Relaxed structures: Fe6Co3PdNi2

The amount of Ru in Fe6Co3PdNi2 was varied, by putting it in place of one Fe atom (next to 4 Co, 4 Fe and 4 Ni) in cells of 24 and 12 atoms. In each cell the atoms and the lattice relaxed.

Ru substituting for Fe (next to 4 Co, 4 Fe and 4 Ni) in Fe6Co3PdNi2 (Cmmm), 8.33% Ru, spin-polarized, relaxed in PBEsol:
{"group": "C2/m", "cell": {"a": 10.151, "b": 6.971, "c": 8.047, "beta": 108.4}, "sites": [["Co", "4g", 0, 0.2531, 0], ["Co", "8j", 0.1652, 0.2533, 0.6607], ["Fe", "2d", 0, 0.5, 0.5], ["Fe", "4i", 0.0769, 0, 0.8267], ["Fe", "4i", 0.0784, 0.5, 0.8245], ["Fe", "4i", 0.1639, 0, 0.1737], ["Fe", "4i", 0.1679, 0.5, 0.1768], ["Fe", "4i", 0.2485, 0, 0.4986], ["Ni", "8j", 0.0846, 0.2528, 0.3344], ["Pd", "4e", 0.25, 0.25, 0], ["Ru", "2c", 0, 0, 0.5]]}

Ru substituting for Fe (next to 4 Co, 4 Fe and 4 Ni) in Fe6Co3PdNi2 (Cmmm), 16.7% Ru, spin-polarized, relaxed in PBEsol:
12
Lattice="0 0 -3.5125 -5.0726 -0.0039 0 -2.5304 7.6154 0" pbc="T T T"
Pd -2.536 -0.002 -1.756
Co 0 0 -1.756
Ni -5.057 2.532 -1.756
Co -2.537 2.572 -1.756
Co -5.066 5.04 -1.756
Ni -2.546 5.08 -1.756
Fe -3.84 1.314 0
Fe -1.232 1.318 0
Fe -3.802 3.806 0
Ru -1.265 3.808 0
Fe -6.371 6.294 0
Fe -3.763 6.297 0
